Relaxed structures: Sn

Biaxial strain was applied to pure Sn in the (001) plane. Positive strain is tensile. The atoms and the rest of the lattice relaxed, so that the only stress is the imposed one.

Sn (I41/amd), relaxed in WC (SIESTA):
{"group": "I4_1/amd", "origin": 2, "cell": {"a": 5.871, "c": 3.195}, "sites": [["Sn", "4a", 0, 0.25, 0.875]]}

Sn (I41/amd), +0.8% biaxial strain in the (001) plane, relaxed in PBEsol (our DFT code):
{"group": "I4_1/amd", "origin": 2, "cell": {"a": 5.864, "c": 3.148}, "sites": [["Sn", "4a", 0, 0.25, 0.875]]}

Sn (I41/amd), +0.8% biaxial strain in the (001) plane, relaxed in PBE+D3(BJ) (VASP):
{"group": "I4_1/amd", "origin": 2, "cell": {"a": 5.886, "c": 3.161}, "sites": [["Sn", "4a", 0, 0.25, 0.875]]}

Sn (I41/amd), +0.8% biaxial strain in the (001) plane, relaxed in r2SCAN (our DFT code):
{"group": "I4_1/amd", "origin": 2, "cell": {"a": 5.903, "c": 3.19}, "sites": [["Sn", "4a", 0, 0.25, 0.875]]}

Sn (I41/amd), +0.8% biaxial strain in the (001) plane, relaxed in WC (SIESTA):
{"group": "I4_1/amd", "origin": 2, "cell": {"a": 5.918, "c": 3.172}, "sites": [["Sn", "4a", 0, 0.25, 0.875]]}

Sn (I41/amd), +1.6% biaxial strain in the (001) plane, relaxed in PBEsol (our DFT code):
{"group": "I4_1/amd", "origin": 2, "cell": {"a": 5.911, "c": 3.124}, "sites": [["Sn", "4a", 0, 0.25, 0.875]]}

Sn (I41/amd), +1.6% biaxial strain in the (001) plane, relaxed in PBE+D3(BJ) (VASP):
{"group": "I4_1/amd", "origin": 2, "cell": {"a": 5.933, "c": 3.138}, "sites": [["Sn", "4a", 0, 0.25, 0.875]]}

Sn (I41/amd), +1.6% biaxial strain in the (001) plane, relaxed in r2SCAN (our DFT code):
{"group": "I4_1/amd", "origin": 2, "cell": {"a": 5.95, "c": 3.16}, "sites": [["Sn", "4a", 0, 0.25, 0.875]]}

Sn (I41/amd), +1.6% biaxial strain in the (001) plane, relaxed in WC (SIESTA):
{"group": "I4_1/amd", "origin": 2, "cell": {"a": 5.965, "c": 3.15}, "sites": [["Sn", "4a", 0, 0.25, 0.875]]}

Sn (I41/amd), +2.4% biaxial strain in the (001) plane, relaxed in PBEsol (our DFT code):
{"group": "I4_1/amd", "origin": 2, "cell": {"a": 5.957, "c": 3.105}, "sites": [["Sn", "4a", 0, 0.25, 0.875]]}

Sn (I41/amd), +2.4% biaxial strain in the (001) plane, relaxed in PBE+D3(BJ) (VASP):
{"group": "I4_1/amd", "origin": 2, "cell": {"a": 5.979, "c": 3.119}, "sites": [["Sn", "4a", 0, 0.25, 0.875]]}

Sn (I41/amd), +2.4% biaxial strain in the (001) plane, relaxed in r2SCAN (our DFT code):
{"group": "I4_1/amd", "origin": 2, "cell": {"a": 5.997, "c": 3.137}, "sites": [["Sn", "4a", 0, 0.25, 0.875]]}

Sn (I41/amd), +2.4% biaxial strain in the (001) plane, relaxed in WC (SIESTA):
{"group": "I4_1/amd", "origin": 2, "cell": {"a": 6.012, "c": 3.13}, "sites": [["Sn", "4a", 0, 0.25, 0.875]]}

Sn (I41/amd), +2.4% biaxial strain in the (001) plane, other dimensions held, relaxed in PBEsol (our DFT code):
{"group": "I4_1/amd", "origin": 2, "cell": {"a": 5.957, "c": 3.176}, "sites": [["Sn", "4a", 0, 0.25, 0.875]]}

Sn (I41/amd), +2.4% biaxial strain in the (001) plane, other dimensions held, relaxed in PBE+D3(BJ) (VASP):
{"group": "I4_1/amd", "origin": 2, "cell": {"a": 5.979, "c": 3.188}, "sites": [["Sn", "4a", 0, 0.25, 0.875]]}

Sn (I41/amd), +2.4% biaxial strain in the (001) plane, other dimensions held, relaxed in r2SCAN (our DFT code):
{"group": "I4_1/amd", "origin": 2, "cell": {"a": 5.997, "c": 3.217}, "sites": [["Sn", "4a", 0, 0.25, 0.875]]}

Sn (I41/amd), +2.4% biaxial strain in the (001) plane, other dimensions held, relaxed in WC (SIESTA):
{"group": "I4_1/amd", "origin": 2, "cell": {"a": 6.012, "c": 3.195}, "sites": [["Sn", "4a", 0, 0.25, 0.875]]}
